Relaxed structures: InAl3B2As6

In InAl3B2As6, one B atom in 8 (site 1 of 2) was replaced by Zn or Ga. All runs used one cell of 48 atoms, in which the atoms and the lattice relaxed.

InAl3B2As6 (P1), relaxed in HSE12:
48
Lattice="-2.2188 -7.6845 6.2801 2.2188 -7.6847 -6.2803 10.191 1.9211 0.073" pbc="T T T"
Al 2.325 -7.685 -6.228
As 5.347 -9.606 -4.003
As 5.347 -5.764 -4.003
As 9.203 -7.685 -3.921
As 9.203 -3.843 -3.921
As 2.469 -7.685 -3.829
B 4.412 -7.685 -3.15
B 4.412 -3.842 -3.15
Al 1.245 -9.606 -3.1
In 7.775 -9.606 -3.135
Al 1.245 -5.763 -3.1
In 7.775 -5.764 -3.135
As 4.32 -11.527 -0.822
As 4.32 -7.685 -0.822
As 4.32 -3.842 -0.822
As 1.343 -13.448 -0.704
As 1.343 -9.606 -0.704
As 1.343 -5.763 -0.704
As 1.343 -1.921 -0.704
As 7.965 -9.605 -0.612
As 7.965 -5.763 -0.611
As 7.965 -1.921 -0.611
B 3.306 -13.448 -0.01
Al 6.689 -11.526 0.009
B 3.306 -9.606 -0.01
Al 6.689 -7.684 0.009
B 3.306 -5.763 -0.01
Al 6.689 -3.842 0.01
B 3.306 -1.921 -0.01
Al 6.689 0.001 0.01
Al 0.106 -11.527 0.052
Al 0.106 -7.685 0.052
Al 0.106 -3.842 0.052
As 3.128 -9.606 2.277
As 3.128 -5.764 2.277
As 6.984 -7.685 2.359
As 6.984 -3.843 2.359
As 0.25 -11.527 2.451
As 0.25 -7.684 2.451
As 0.25 -3.842 2.451
In 5.556 -9.606 3.145
B 2.194 -7.685 3.13
In 5.556 -5.764 3.145
B 2.194 -3.842 3.13
Al -0.974 -9.606 3.18
Al -0.974 -5.763 3.18
As 2.101 -7.684 5.459
As 5.746 -5.763 5.669

Zn substituting for B (site 1 of 2) in InAl3B2As6 (P1), 1 in 8, relaxed in r2SCAN:
48
Lattice="-2.2425 -7.735 6.3195 2.2399 -7.7335 -6.3186 10.2682 1.9353 0.0642" pbc="T T T"
Al 2.386 -7.744 -6.242
As 5.395 -9.701 -4.067
As 5.393 -5.799 -4.043
As 9.276 -3.852 -3.986
As 9.28 -7.728 -3.934
As 2.511 -7.747 -3.838
In 7.814 -9.669 -3.159
B 4.477 -7.858 -3.187
In 7.821 -5.78 -3.153
B 4.472 -3.739 -3.191
Al 1.264 -9.673 -3.112
Al 1.255 -5.798 -3.138
As 4.452 -3.641 -0.95
As 4.441 -7.969 -0.945
As 4.324 -11.623 -0.798
As 1.135 -5.811 -0.781
As 1.362 -13.545 -0.709
As 1.357 -9.663 -0.706
As 1.383 -1.928 -0.717
As 8.095 -9.707 -0.615
As 7.961 -5.826 -0.599
As 8.059 -1.86 -0.595
B 3.361 -9.719 -0.065
Al 6.75 -3.797 -0.052
B 3.38 -1.872 -0.07
B 3.335 -13.542 -0.006
Al 6.719 -11.6 -0.026
Al 6.728 -7.821 -0.045
Al 0.054 -7.748 0.045
Zn 3.427 -5.803 -0.034
Al 6.714 0.029 0.01
Al 0.155 -11.609 0.064
Al 0.123 -3.845 0.055
As 3.156 -9.631 2.255
As 7.016 -7.722 2.345
As 7.007 -3.887 2.341
As 0.262 -11.586 2.473
As 0.237 -7.729 2.472
As 3.071 -5.803 2.519
As 0.242 -3.879 2.478
Al -1 -9.662 3.193
In 5.577 -9.665 3.178
B 2.166 -7.672 3.246
Al -1.014 -5.806 3.195
In 5.55 -5.808 3.216
B 2.163 -3.937 3.256
As 2.09 -7.706 5.528
As 5.825 -5.795 5.755

Zn substituting for B (site 1 of 2) in InAl3B2As6 (P1), 1 in 8, relaxed in PBEsol:
48
Lattice="-2.2276 -7.6929 6.2817 2.2242 -7.691 -6.2806 10.2641 1.9252 0.0872" pbc="T T T"
Al 2.372 -7.704 -6.202
As 5.376 -9.653 -4.035
As 5.374 -5.765 -4.011
As 9.26 -3.827 -3.95
As 9.263 -7.683 -3.893
As 2.518 -7.703 -3.805
B 4.478 -7.81 -3.162
B 4.475 -3.726 -3.169
Al 1.252 -9.619 -3.094
In 7.795 -9.617 -3.125
Al 1.243 -5.766 -3.127
In 7.801 -5.743 -3.117
As 4.423 -7.932 -0.941
As 4.436 -3.616 -0.947
As 4.303 -11.558 -0.789
As 1.148 -5.784 -0.769
As 1.375 -13.473 -0.697
As 1.369 -9.609 -0.692
As 1.399 -1.919 -0.705
As 8.098 -9.657 -0.59
As 7.951 -5.796 -0.57
As 8.06 -1.844 -0.567
B 3.385 -1.862 -0.056
B 3.341 -13.466 0.001
Al 6.694 -11.534 -0.025
B 3.362 -9.666 -0.05
Al 6.706 -7.787 -0.04
Al 0.045 -7.711 0.049
Zn 3.434 -5.771 -0.021
Al 6.732 -3.77 -0.049
Al 6.69 0.032 0.016
Al 0.158 -11.547 0.065
Al 0.126 -3.821 0.058
As 3.154 -9.575 2.248
As 7.016 -7.674 2.346
As 7.007 -3.869 2.341
As 0.284 -11.523 2.468
As 0.26 -7.688 2.466
As 3.067 -5.771 2.514
As 0.264 -3.858 2.472
Al -0.997 -9.61 3.172
In 5.572 -9.609 3.177
B 2.183 -7.643 3.237
Al -1.01 -5.775 3.174
In 5.542 -5.775 3.218
B 2.181 -3.901 3.245
As 2.087 -7.664 5.499
As 5.84 -5.761 5.748

Ga substituting for B (site 1 of 2) in InAl3B2As6 (P1), 1 in 8, relaxed in r2SCAN:
48
Lattice="-2.2471 -7.7688 6.346 2.2455 -7.7676 -6.3451 10.2345 1.9432 0.0443" pbc="T T T"
Al 2.375 -7.772 -6.274
As 5.393 -9.726 -4.078
As 5.393 -5.826 -4.069
As 9.255 -7.763 -3.976
As 9.238 -3.876 -4.019
As 2.497 -7.781 -3.864
In 7.824 -9.7 -3.185
B 4.463 -7.857 -3.227
Al 1.249 -5.825 -3.187
In 7.83 -5.817 -3.189
B 4.46 -3.793 -3.23
Al 1.261 -9.714 -3.129
As 4.443 -7.996 -0.943
As 4.452 -3.664 -0.947
As 4.326 -11.671 -0.814
As 1.09 -5.831 -0.807
As 1.346 -13.602 -0.717
As 1.343 -9.712 -0.718
As 1.362 -1.932 -0.725
As 8.048 -9.745 -0.645
As 7.939 -5.847 -0.64
As 8.01 -1.882 -0.632
B 3.332 -9.769 -0.053
B 3.346 -1.873 -0.054
B 3.314 -13.601 -0.014
Al 6.723 -11.651 -0.026
Al 6.752 -7.838 -0.027
Ga 3.372 -5.829 -0.023
Al 6.77 -3.832 -0.029
Al 6.716 0.025 0.008
Al 0.138 -11.661 0.059
Al 0.047 -7.805 0.058
Al 0.096 -3.839 0.066
As 3.147 -9.691 2.269
As 6.99 -7.768 2.345
As 6.98 -3.887 2.344
As 0.245 -11.639 2.474
As 0.222 -7.762 2.479
As 3.091 -5.829 2.544
As 0.229 -3.894 2.484
Al -1 -9.707 3.208
In 5.58 -9.713 3.171
B 2.151 -7.737 3.24
Al -1.014 -5.828 3.213
In 5.596 -5.832 3.216
B 2.15 -3.921 3.248
As 2.083 -7.744 5.54
As 5.776 -5.822 5.749

Ga substituting for B (site 1 of 2) in InAl3B2As6 (P1), 1 in 8, relaxed in PBEsol:
48
Lattice="-2.2347 -7.7287 6.3167 2.2322 -7.7283 -6.3171 10.2272 1.9338 0.0624" pbc="T T T"
Al 2.363 -7.733 -6.241
As 5.375 -9.683 -4.056
As 9.242 -7.721 -3.95
As 5.374 -5.797 -4.046
As 9.225 -3.853 -3.997
As 2.507 -7.742 -3.837
In 7.802 -9.649 -3.16
B 4.468 -7.817 -3.205
Al 1.242 -5.795 -3.179
In 7.808 -5.784 -3.164
B 4.465 -3.775 -3.209
Al 1.252 -9.665 -3.113
As 4.437 -3.633 -0.95
As 4.427 -7.971 -0.947
As 4.303 -11.612 -0.809
As 1.084 -5.804 -0.802
As 1.359 -13.534 -0.706
As 1.355 -9.662 -0.706
As 1.379 -1.921 -0.713
As 8.046 -9.699 -0.629
As 7.925 -5.82 -0.623
As 8.007 -1.865 -0.613
B 3.321 -13.531 -0.008
Al 6.693 -11.59 -0.03
B 3.336 -9.721 -0.043
Al 6.726 -7.805 -0.027
Ga 3.371 -5.8 -0.016
Al 6.748 -3.808 -0.03
B 3.354 -1.864 -0.044
Al 6.687 0.028 0.009
Al 0.139 -11.603 0.063
Al 0.037 -7.773 0.064
Al 0.096 -3.812 0.071
As 3.143 -9.638 2.262
As 6.989 -7.726 2.342
As 6.98 -3.866 2.341
As 0.267 -11.577 2.472
As 0.245 -7.722 2.478
As 3.086 -5.799 2.549
As 0.251 -3.874 2.483
Al -0.997 -9.657 3.194
In 5.571 -9.662 3.169
B 2.168 -7.706 3.236
Al -1.01 -5.798 3.2
In 5.587 -5.8 3.216
B 2.168 -3.892 3.243
As 2.076 -7.704 5.516
As 5.785 -5.791 5.743

Ga substituting for B (site 1 of 2) in InAl3B2As6 (P1), 1 in 8, relaxed in HSE12:
48
Lattice="-2.2388 -7.7382 6.3235 2.2385 -7.7369 -6.3221 10.223 1.9347 0.0524" pbc="T T T"
Al 2.371 -7.741 -6.251
As 5.384 -9.69 -4.059
As 9.237 -7.735 -3.954
As 5.383 -5.802 -4.049
As 9.218 -3.861 -3.998
As 2.499 -7.75 -3.848
In 7.811 -9.665 -3.167
B 4.462 -7.82 -3.211
Al 1.243 -5.802 -3.18
In 7.816 -5.796 -3.171
B 4.459 -3.784 -3.215
Al 1.257 -9.676 -3.119
As 4.432 -7.968 -0.941
As 4.441 -3.645 -0.945
As 4.313 -11.624 -0.809
As 1.086 -5.808 -0.805
As 1.353 -13.548 -0.712
As 1.35 -9.674 -0.713
As 1.369 -1.924 -0.721
As 8.04 -9.709 -0.638
As 7.928 -5.826 -0.633
As 8.001 -1.873 -0.625
B 3.316 -13.546 -0.01
Al 6.707 -11.606 -0.023
B 3.332 -9.73 -0.045
Al 6.738 -7.81 -0.024
Ga 3.366 -5.806 -0.019
Al 6.756 -3.817 -0.026
B 3.346 -1.868 -0.047
Al 6.699 0.025 0.012
Al 0.14 -11.616 0.059
Al 0.046 -7.778 0.058
Al 0.095 -3.82 0.066
As 3.146 -9.65 2.265
As 6.981 -7.738 2.344
As 6.971 -3.875 2.344
As 0.255 -11.593 2.467
As 0.233 -7.732 2.473
As 3.091 -5.806 2.544
As 0.238 -3.878 2.477
Al -0.996 -9.669 3.195
In 5.574 -9.674 3.166
B 2.159 -7.715 3.232
Al -1.009 -5.805 3.2
In 5.59 -5.81 3.213
B 2.158 -3.897 3.239
As 2.078 -7.714 5.522
As 5.776 -5.8 5.736
